Tetragonal YTiCu from first principles

This crystal was derived from YScCu (P4/nmm) by replacing Sc by Ti.

Our DFT code relaxed the cell in r2SCAN, with our DFT code's soft PAW datasets, plane waves to 500 eV, Gaussian smearing of 0.1 eV. A copy was also relaxed with the hybrid HSE06 (our DFT code), PBEsol (our DFT code) and the machine-learned potential MACE-MPA-0.

Computing times, on virtual CPUs of a shared AMD EPYC server
Method | k-points | One run
r2SCAN (our DFT code) | 8×8×6 | 45 s on 1 CPU
r2SCAN (VASP) | 8×8×6 | not given
PBEsol (our DFT code) | 8×8×6 | 33 s on 1 CPU
rMS-RPBEl (VASP) | 8×8×6 | not given
r2SCAN+D3(BJ) (our DFT code) | 8×8×6 | 31 s on 1 CPU
HSE06 (our DFT code) | 8×8×6 | 74 s on 6 CPUs
MACE-MPA-0 | n/a | under 1 s on 1 CPU
PBEsol+DMFT (w2dynamics) | 8×8×6 | not given
One run is the wall time to compute the 6-atom cell from scratch, at fixed geometry with those k-points, plus any analysis of its bands, orbitals and charges, which differs between methods. DMFT's k-points and times are for primitive cells, which can have fewer atoms, and one run covers its bands and all the iterations of its loop.

The crystal is tetragonal (P4/nmm). Its primitive cell in fractional coordinates:
a, b, c = 4.333, 4.333, 6.456 Å; α, β, γ = 90°, 90°, 90°
Ti 0 0 0
Ti 0.5 0.5 0
Cu 0.5 0 0.7937
Cu 0 0.5 0.2063
Y 0.5 0 0.3682
Y 0 0.5 0.6318

Property | r2SCAN | HSE06 | PBEsol | MACE-MPA-0
Formation energy (eV/atom) | −0.100 | −0.040 | −0.080 | −0.052
Volume per atom (Å³) | 20.20 | 20.34 | 19.54 | 20.87
Bulk modulus (GPa) | n/a | n/a | 86 | 65
Shear modulus (GPa) | n/a | n/a | 33 | 19
Debye temperature from elasticity (K) | n/a | n/a | 301 | 229
Highest TO phonon at Γ (cm⁻¹) | n/a | n/a | 256 | 196

It has no band gap in r2SCAN. It has none in HSE06 either. Dynamical mean-field theory (PBEsol+DMFT in w2dynamics; U = 3.7 eV and J = 0.57 eV on Ti d) describes the paramagnet at 600 K. Such results depend on U and J. The paramagnet is a Fermi liquid. It has a mass enhancement of 1.2 and no large unscreened d moment.

At 0 K, PBEsol finds no imaginary vibration at the zone centre.